Relaxed structures: TaMoS2Se2

In a sheet of TaMoS2Se2, one S atom in 12 (next to 2 Mo and 1 Ta) was replaced by N, P or I. All runs used one cell of 36 atoms, in which the atoms and the in-plane lattice relaxed.

A sheet of TaMoS2Se2, relaxed in r2SCAN:
36
Lattice="10.0259 5.7957 0 -10.0259 5.7957 0 0 0 16.2624" pbc="T T F"
Se -3.342 1.94 6.528
Se 0 1.94 6.528
Se 3.342 1.94 6.528
Se -3.342 7.736 6.528
Se 0 7.736 6.528
Se 3.342 7.736 6.528
Se -5.013 4.809 6.556
Se -1.671 4.809 6.556
Se 1.671 4.809 6.556
Se 5.013 4.809 6.556
Se -1.671 10.605 6.556
Se 1.671 10.605 6.556
Ta -1.671 0.984 8.249
Ta 1.671 0.984 8.249
Mo -3.342 3.848 8.217
Mo 0 3.848 8.217
Mo 3.342 3.848 8.217
Ta -5.013 6.78 8.249
Ta -1.671 6.78 8.249
Ta 1.671 6.78 8.249
Ta 5.013 6.78 8.249
Mo -3.342 9.643 8.217
Mo 0 9.643 8.217
Mo 3.342 9.643 8.217
S -3.342 1.947 9.732
S 0 1.947 9.732
S 3.342 1.947 9.732
S -5.013 4.801 9.705
S -1.671 4.801 9.705
S 1.671 4.801 9.705
S 5.013 4.801 9.705
S -3.342 7.743 9.732
S 0 7.743 9.732
S 3.342 7.743 9.732
S -1.671 10.597 9.705
S 1.671 10.597 9.705

A sheet of TaMoS2Se2, relaxed in HSE06:
36
Lattice="9.9555 5.7521 0 -9.9555 5.7521 0 0 0 16.2624" pbc="T T F"
Se -3.319 1.931 6.527
Se 0 1.931 6.527
Se 3.319 1.931 6.527
Se -3.319 7.683 6.527
Se 0 7.683 6.527
Se 3.319 7.683 6.527
Se -4.978 4.766 6.564
Se -1.659 4.766 6.564
Se 1.659 4.766 6.564
Se 4.978 4.766 6.564
Se -1.659 10.518 6.564
Se 1.659 10.518 6.564
Ta -1.659 0.985 8.25
Ta 1.659 0.985 8.25
Mo -3.319 3.816 8.214
Mo 0 3.816 8.214
Mo 3.319 3.816 8.214
Ta -4.978 6.738 8.25
Ta -1.659 6.738 8.25
Ta 1.659 6.738 8.25
Ta 4.978 6.738 8.25
Mo -3.319 9.568 8.214
Mo 0 9.568 8.214
Mo 3.319 9.568 8.214
S -3.318 1.938 9.732
S 0 1.938 9.732
S 3.318 1.938 9.732
S -4.978 4.755 9.699
S -1.659 4.755 9.699
S 1.659 4.755 9.699
S 4.978 4.755 9.699
S -3.318 7.69 9.732
S 0 7.69 9.732
S 3.318 7.69 9.732
S -1.659 10.507 9.699
S 1.659 10.507 9.699

N substituting for S (next to 2 Mo and 1 Ta) in a sheet of TaMoS2Se2, 1 in 12, relaxed in r2SCAN:
36
Lattice="10.0005 5.7614 0 -10.0005 5.7614 0 0 0 16.2624" pbc="T T F"
Se 1.667 4.778 6.342
Se -0.004 7.697 6.536
Se 3.338 7.697 6.536
Se -3.314 1.949 6.558
Se 0.004 1.937 6.577
Se 3.33 1.937 6.577
Se -5.02 4.792 6.587
Se -1.68 4.788 6.567
Se 5.013 4.788 6.567
Se -3.353 7.71 6.558
Se 1.667 10.536 6.586
Se -1.647 10.553 6.587
Mo -3.369 3.839 8.249
Mo 0.094 3.903 8.22
Mo 3.24 3.903 8.22
Ta 1.667 6.664 8.199
Mo -3.298 9.601 8.249
Ta -1.664 0.981 8.301
Ta -8.334 6.706 8.298
Ta -5.003 6.743 8.301
Ta -1.678 6.717 8.256
Ta 5.012 6.717 8.256
Mo -0.005 9.583 8.254
Mo 3.338 9.583 8.254
N 1.667 4.705 9.028
S -1.64 4.77 9.727
S 4.974 4.77 9.727
S 0.029 7.629 9.726
S 3.305 7.629 9.726
S -3.343 1.947 9.772
S 0.012 1.976 9.769
S 3.321 1.976 9.769
S -5.014 4.768 9.755
S -3.324 7.709 9.772
S -1.653 10.53 9.755
S 1.667 10.521 9.761

N substituting for S (next to 2 Mo and 1 Ta) in a sheet of TaMoS2Se2, 1 in 12, relaxed in HSE06:
36
Lattice="9.9245 5.7104 0 -9.9245 5.7104 0 0 0 16.2624" pbc="T T F"
Se 1.654 4.744 6.385
Se -1.681 4.747 6.546
Se 4.989 4.747 6.546
Se 0.001 7.637 6.524
Se 3.307 7.637 6.524
Se -3.279 1.936 6.554
Se 0.009 1.942 6.596
Se 3.299 1.942 6.596
Se -4.991 4.744 6.592
Se -3.338 7.647 6.554
Se 1.654 10.447 6.566
Se -1.625 10.454 6.592
Mo -3.358 3.807 8.237
Mo 0.062 3.891 8.244
Mo 3.246 3.891 8.244
Ta -1.66 6.628 8.242
Ta 1.654 6.636 8.185
Ta 4.968 6.628 8.242
Mo -3.258 9.518 8.237
Mo -0.003 9.504 8.245
Mo 3.311 9.504 8.245
Ta -1.644 0.999 8.302
Ta -8.27 6.592 8.307
Ta -4.973 6.71 8.302
N 1.654 4.566 9.023
S -4.984 4.707 9.738
S -1.665 4.735 9.743
S 4.973 4.735 9.743
S 0.031 7.567 9.722
S 3.277 7.567 9.722
S -1.633 10.417 9.738
S -3.318 1.935 9.765
S 0.016 1.961 9.784
S 3.292 1.961 9.784
S -3.298 7.645 9.765
S 1.654 10.413 9.789

P substituting for S (next to 2 Mo and 1 Ta) in a sheet of TaMoS2Se2, 1 in 12, relaxed in PBEsol:
36
Lattice="9.9475 5.7531 0 -9.9475 5.7531 0 0 0 16.2624" pbc="T T F"
Se -0.023 1.897 6.518
Se -4.976 4.774 6.547
Se -1.716 4.771 6.528
Se 5.031 4.771 6.528
Se -6.609 7.65 6.518
Se -3.298 7.673 6.527
Se -0.024 7.724 6.507
Se 3.34 7.724 6.507
Se 6.613 7.673 6.527
Se -1.656 10.527 6.547
Se 1.658 10.538 6.548
Se 1.658 4.783 6.792
Mo -0.208 3.725 8.238
Mo 3.524 3.725 8.238
Mo -3.341 3.815 8.225
Mo -6.624 3.853 8.22
Ta -1.659 6.697 8.249
Ta 4.975 6.697 8.249
Mo -3.29 9.568 8.225
Mo -0.008 9.606 8.22
Ta 1.658 0.978 8.255
Ta -4.943 6.697 8.252
Ta 8.259 6.697 8.252
Ta 1.658 6.975 8.264
P 1.658 4.746 9.238
S -4.976 4.762 9.72
S -3.285 7.676 9.743
S 6.601 7.676 9.743
S -1.656 10.515 9.72
S 1.658 10.539 9.717
S -0.033 1.883 9.759
S -1.728 4.76 9.751
S 5.044 4.76 9.751
S -6.599 7.636 9.759
S -0.034 7.745 9.769
S 3.35 7.745 9.769

I substituting for S (next to 2 Mo and 1 Ta) in a sheet of TaMoS2Se2, 1 in 12, relaxed in r2SCAN:
36
Lattice="10.0686 5.8106 0 -10.0686 5.8106 0 0 0 16.2624" pbc="T T F"
Se -0.004 1.972 6.531
Se 3.36 1.972 6.531
Se -8.39 4.844 6.529
Se -5.036 4.824 6.515
Se -1.674 4.805 6.548
Se 5.03 4.805 6.548
Se -3.343 7.748 6.499
Se 6.699 7.748 6.499
Se 0.011 7.757 6.503
Se 3.346 7.757 6.503
Se -1.676 10.635 6.515
Se 1.678 4.823 6.722
Ta 1.678 1.005 8.236
Mo -3.374 3.85 8.187
Ta -5.016 6.78 8.213
Ta -1.665 6.79 8.217
Ta 5.021 6.79 8.217
Ta 8.372 6.78 8.213
Ta 1.678 6.875 8.244
Mo -3.338 9.661 8.187
Mo 0.003 9.68 8.179
Mo 3.353 9.68 8.179
Mo -0.085 3.831 8.264
Mo 3.441 3.831 8.264
S -0.032 1.899 9.726
S -5.043 4.812 9.669
S -1.757 4.811 9.694
S 5.113 4.811 9.694
S -6.68 7.709 9.726
S -3.339 7.751 9.695
S -0.022 7.806 9.71
S 3.378 7.806 9.71
S 6.695 7.751 9.695
S -1.669 10.623 9.669
S 1.678 10.627 9.665
I 1.678 4.821 10.223

I substituting for S (next to 2 Mo and 1 Ta) in a sheet of TaMoS2Se2, 1 in 12, relaxed in PBEsol:
36
Lattice="9.924 5.731 0 -9.924 5.731 0 0 0 16.2624" pbc="T T F"
Se -3.316 1.917 6.494
Se -0.003 1.946 6.523
Se 3.311 1.946 6.523
Se -1.648 4.74 6.538
Se 4.956 4.74 6.538
Se -4.963 4.754 6.509
Se -3.3 7.648 6.494
Se 0.008 7.654 6.497
Se 3.3 7.654 6.497
Se -1.653 10.485 6.509
Se 1.654 10.502 6.52
Se 1.654 4.75 6.684
Ta 1.654 0.983 8.238
Mo -3.324 3.8 8.192
Ta -4.945 6.684 8.217
Ta -1.644 6.694 8.22
Ta 4.953 6.694 8.22
Ta 8.253 6.684 8.217
Ta 1.654 6.767 8.24
Mo -3.292 9.531 8.192
Mo 0.004 9.549 8.185
Mo 3.304 9.549 8.185
Mo -0.076 3.782 8.259
Mo 3.384 3.782 8.259
S -3.322 1.923 9.707
S -0.028 1.882 9.735
S -4.97 4.739 9.683
S -1.725 4.746 9.706
S 5.033 4.746 9.706
S -6.588 7.613 9.735
S -3.294 7.654 9.707
S -0.021 7.701 9.72
S 3.329 7.701 9.72
S -1.646 10.47 9.683
S 1.654 10.475 9.679
I 1.654 4.75 10.192

I substituting for S (next to 2 Mo and 1 Ta) in a sheet of TaMoS2Se2, 1 in 12, relaxed in HSE06:
36
Lattice="9.9866 5.7686 0 -9.9866 5.7686 0 0 0 16.2624" pbc="T T F"
Se -0.001 1.968 6.534
Se 3.33 1.968 6.534
Se -4.994 4.786 6.517
Se -3.316 7.693 6.5
Se 0.01 7.707 6.5
Se 3.319 7.707 6.5
Se 6.644 7.693 6.5
Se -1.664 10.554 6.517
Se 1.664 10.566 6.542
Se -1.665 4.761 6.561
Se 4.994 4.761 6.561
Se 1.664 4.784 6.696
Ta 1.664 1.022 8.243
Mo -3.341 3.813 8.188
Ta -4.977 6.718 8.213
Ta 8.306 6.718 8.213
Ta -1.645 6.761 8.219
Ta 1.664 6.799 8.235
Ta 4.974 6.761 8.219
Mo -3.317 9.581 8.188
Mo 0.011 9.61 8.18
Mo 3.318 9.61 8.18
Mo -0.083 3.813 8.262
Mo 3.412 3.813 8.262
S -0.034 1.896 9.729
S -5 4.776 9.677
S -1.749 4.765 9.684
S 5.078 4.765 9.684
S -6.624 7.665 9.729
S -3.31 7.699 9.699
S 6.639 7.699 9.699
S -0.016 7.754 9.711
S 3.345 7.754 9.711
S -1.658 10.545 9.677
S 1.664 10.532 9.653
I 1.664 4.785 10.204
